Relaxed structures: MoSi5C6

In MoSi5C6, every Mo atom was replaced by Nb, Ta or W. Each began in the structure of MoSi5C6, and the atoms and the lattice relaxed within its symmetry.

MoSi5C6 (P3m1), relaxed in LDA (VASP):
{"group": "P3m1", "cell": {"a": 3.072, "c": 15.536}, "sites": [["C", "1a", 0, 0, 0.383], ["C", "1a", 0, 0, 0.8668], ["C", "1b", "1/3", "2/3", 0.0284], ["C", "1b", "1/3", "2/3", 0.7059], ["C", "1c", "2/3", "1/3", 0.222], ["C", "1c", "2/3", "1/3", 0.5447], ["Mo", "1b", "1/3", "2/3", 0.1628], ["Si", "1a", 0, 0, 0.505], ["Si", "1a", 0, 0, 0.9895], ["Si", "1b", "1/3", "2/3", 0.8278], ["Si", "1c", "2/3", "1/3", 0.3437], ["Si", "1c", "2/3", "1/3", 0.6665]]}

MoSi5C6 (P3m1), relaxed in vdW-DF3-opt1 (Quantum ESPRESSO):
{"group": "P3m1", "cell": {"a": 3.097, "c": 15.67}, "sites": [["C", "1a", 0, 0, 0.3831], ["C", "1a", 0, 0, 0.8667], ["C", "1b", "1/3", "2/3", 0.0282], ["C", "1b", "1/3", "2/3", 0.7059], ["C", "1c", "2/3", "1/3", 0.2223], ["C", "1c", "2/3", "1/3", 0.5448], ["Mo", "1b", "1/3", "2/3", 0.1629], ["Si", "1a", 0, 0, 0.5051], ["Si", "1a", 0, 0, 0.9894], ["Si", "1b", "1/3", "2/3", 0.8277], ["Si", "1c", "2/3", "1/3", 0.3438], ["Si", "1c", "2/3", "1/3", 0.6665]]}

NbSi5C6 (P3m1), relaxed in LDA (VASP):
{"group": "P3m1", "cell": {"a": 3.1, "c": 15.608}, "sites": [["C", "1a", 0, 0, 0.3846], ["C", "1a", 0, 0, 0.865], ["C", "1b", "1/3", "2/3", 0.0248], ["C", "1b", "1/3", "2/3", 0.7054], ["C", "1c", "2/3", "1/3", 0.2255], ["C", "1c", "2/3", "1/3", 0.5453], ["Nb", "1b", "1/3", "2/3", 0.1631], ["Si", "1a", 0, 0, 0.5061], ["Si", "1a", 0, 0, 0.9875], ["Si", "1b", "1/3", "2/3", 0.8267], ["Si", "1c", "2/3", "1/3", 0.3458], ["Si", "1c", "2/3", "1/3", 0.6666]]}

NbSi5C6 (P3m1), relaxed in vdW-DF3-opt1 (Quantum ESPRESSO):
{"group": "P3m1", "cell": {"a": 3.124, "c": 15.714}, "sites": [["C", "1a", 0, 0, 0.3841], ["C", "1a", 0, 0, 0.8654], ["C", "1b", "1/3", "2/3", 0.0257], ["C", "1b", "1/3", "2/3", 0.7054], ["C", "1c", "2/3", "1/3", 0.2247], ["C", "1c", "2/3", "1/3", 0.5451], ["Nb", "1b", "1/3", "2/3", 0.1635], ["Si", "1a", 0, 0, 0.5057], ["Si", "1a", 0, 0, 0.988], ["Si", "1b", "1/3", "2/3", 0.827], ["Si", "1c", "2/3", "1/3", 0.3451], ["Si", "1c", "2/3", "1/3", 0.6665]]}

TaSi5C6 (P3m1), relaxed in LDA (VASP):
{"group": "P3m1", "cell": {"a": 3.103, "c": 15.562}, "sites": [["C", "1a", 0, 0, 0.3837], ["C", "1a", 0, 0, 0.8656], ["C", "1b", "1/3", "2/3", 0.026], ["C", "1b", "1/3", "2/3", 0.7054], ["C", "1c", "2/3", "1/3", 0.2242], ["C", "1c", "2/3", "1/3", 0.5449], ["Si", "1a", 0, 0, 0.5057], ["Si", "1a", 0, 0, 0.9883], ["Si", "1b", "1/3", "2/3", 0.8272], ["Si", "1c", "2/3", "1/3", 0.3449], ["Si", "1c", "2/3", "1/3", 0.6666], ["Ta", "1b", "1/3", "2/3", 0.1637]]}

TaSi5C6 (P3m1), relaxed in vdW-DF3-opt1 (Quantum ESPRESSO):
{"group": "P3m1", "cell": {"a": 3.127, "c": 15.685}, "sites": [["C", "1a", 0, 0, 0.3836], ["C", "1a", 0, 0, 0.8657], ["C", "1b", "1/3", "2/3", 0.0264], ["C", "1b", "1/3", "2/3", 0.7054], ["C", "1c", "2/3", "1/3", 0.2239], ["C", "1c", "2/3", "1/3", 0.5448], ["Si", "1a", 0, 0, 0.5055], ["Si", "1a", 0, 0, 0.9885], ["Si", "1b", "1/3", "2/3", 0.8272], ["Si", "1c", "2/3", "1/3", 0.3446], ["Si", "1c", "2/3", "1/3", 0.6665], ["Ta", "1b", "1/3", "2/3", 0.1639]]}

WSi5C6 (P3m1), relaxed in r2SCAN (our DFT code):
{"group": "P3m1", "cell": {"a": 3.088, "c": 15.638}, "sites": [["C", "1a", 0, 0, 0.3835], ["C", "1a", 0, 0, 0.8662], ["C", "1b", "1/3", "2/3", 0.0275], ["C", "1b", "1/3", "2/3", 0.7056], ["C", "1c", "2/3", "1/3", 0.2232], ["C", "1c", "2/3", "1/3", 0.5448], ["Si", "1a", 0, 0, 0.5054], ["Si", "1a", 0, 0, 0.9886], ["Si", "1b", "1/3", "2/3", 0.8274], ["Si", "1c", "2/3", "1/3", 0.3446], ["Si", "1c", "2/3", "1/3", 0.6665], ["W", "1b", "1/3", "2/3", 0.1628]]}

WSi5C6 (P3m1), relaxed in PBEsol (our DFT code):
{"group": "P3m1", "cell": {"a": 3.084, "c": 15.631}, "sites": [["C", "1a", 0, 0, 0.3835], ["C", "1a", 0, 0, 0.8663], ["C", "1b", "1/3", "2/3", 0.028], ["C", "1b", "1/3", "2/3", 0.7057], ["C", "1c", "2/3", "1/3", 0.223], ["C", "1c", "2/3", "1/3", 0.5449], ["Si", "1a", 0, 0, 0.5053], ["Si", "1a", 0, 0, 0.9887], ["Si", "1b", "1/3", "2/3", 0.8274], ["Si", "1c", "2/3", "1/3", 0.3445], ["Si", "1c", "2/3", "1/3", 0.6665], ["W", "1b", "1/3", "2/3", 0.1624]]}

WSi5C6 (P3m1), relaxed in LDA (VASP):
{"group": "P3m1", "cell": {"a": 3.072, "c": 15.578}, "sites": [["C", "1a", 0, 0, 0.3836], ["C", "1a", 0, 0, 0.8662], ["C", "1b", "1/3", "2/3", 0.0276], ["C", "1b", "1/3", "2/3", 0.7057], ["C", "1c", "2/3", "1/3", 0.2234], ["C", "1c", "2/3", "1/3", 0.5449], ["Si", "1a", 0, 0, 0.5054], ["Si", "1a", 0, 0, 0.9885], ["Si", "1b", "1/3", "2/3", 0.8273], ["Si", "1c", "2/3", "1/3", 0.3447], ["Si", "1c", "2/3", "1/3", 0.6665], ["W", "1b", "1/3", "2/3", 0.1623]]}

WSi5C6 (P3m1), relaxed in vdW-DF3-opt1 (Quantum ESPRESSO):
{"group": "P3m1", "cell": {"a": 3.096, "c": 15.698}, "sites": [["C", "1a", 0, 0, 0.3835], ["C", "1a", 0, 0, 0.8663], ["C", "1b", "1/3", "2/3", 0.028], ["C", "1b", "1/3", "2/3", 0.7057], ["C", "1c", "2/3", "1/3", 0.223], ["C", "1c", "2/3", "1/3", 0.5449], ["Si", "1a", 0, 0, 0.5053], ["Si", "1a", 0, 0, 0.9887], ["Si", "1b", "1/3", "2/3", 0.8274], ["Si", "1c", "2/3", "1/3", 0.3444], ["Si", "1c", "2/3", "1/3", 0.6665], ["W", "1b", "1/3", "2/3", 0.1626]]}
